Relaxed structures: Pb2TiSnO6

Hydrostatic pressure was applied to Pb2TiSnO6. The atoms and the lattice relaxed at each pressure.

Pb2TiSnO6 (Pmm2), at 2 GPa, relaxed in PBEsol (Quantum ESPRESSO):
{"group": "Pmm2", "cell": {"a": 3.983, "b": 7.905, "c": 4.109}, "sites": [["O", "1a", 0, 0, 0.4997], ["O", "1b", 0, 0.5, 0.4916], ["O", "1c", 0.5, 0, 0.0081], ["O", "1d", 0.5, 0.5, 0.0372], ["O", "2h", 0.5, 0.2409, 0.4972], ["Pb", "2g", 0, 0.2427, 0.111], ["Sn", "1d", 0.5, 0.5, 0.5517], ["Ti", "1c", 0.5, 0, 0.5757]]}

Pb2TiSnO6 (Pmm2), at 4 GPa, relaxed in PBEsol (Quantum ESPRESSO):
{"group": "Pmm2", "cell": {"a": 3.97, "b": 7.882, "c": 4.075}, "sites": [["O", "1a", 0, 0, 0.5016], ["O", "1b", 0, 0.5, 0.4935], ["O", "1c", 0.5, 0, 0.012], ["O", "1d", 0.5, 0.5, 0.0377], ["O", "2h", 0.5, 0.2408, 0.499], ["Pb", "2g", 0, 0.2425, 0.1063], ["Sn", "1d", 0.5, 0.5, 0.5505], ["Ti", "1c", 0.5, 0, 0.5743]]}

Pb2TiSnO6 (Pmm2), at 6 GPa, relaxed in PBEsol (Quantum ESPRESSO):
{"group": "Pmm2", "cell": {"a": 3.957, "b": 7.859, "c": 4.047}, "sites": [["O", "1a", 0, 0, 0.5034], ["O", "1b", 0, 0.5, 0.4952], ["O", "1c", 0.5, 0, 0.0154], ["O", "1d", 0.5, 0.5, 0.038], ["O", "2h", 0.5, 0.2408, 0.5007], ["Pb", "2g", 0, 0.2423, 0.1021], ["Sn", "1d", 0.5, 0.5, 0.5497], ["Ti", "1c", 0.5, 0, 0.573]]}

Pb2TiSnO6 (Pmm2), at 8 GPa, relaxed in PBEsol (Quantum ESPRESSO):
{"group": "Pmm2", "cell": {"a": 3.944, "b": 7.836, "c": 4.022}, "sites": [["O", "1a", 0, 0, 0.5051], ["O", "1b", 0, 0.5, 0.4967], ["O", "1c", 0.5, 0, 0.0184], ["O", "1d", 0.5, 0.5, 0.0384], ["O", "2h", 0.5, 0.2409, 0.5024], ["Pb", "2g", 0, 0.2422, 0.0981], ["Sn", "1d", 0.5, 0.5, 0.549], ["Ti", "1c", 0.5, 0, 0.5718]]}
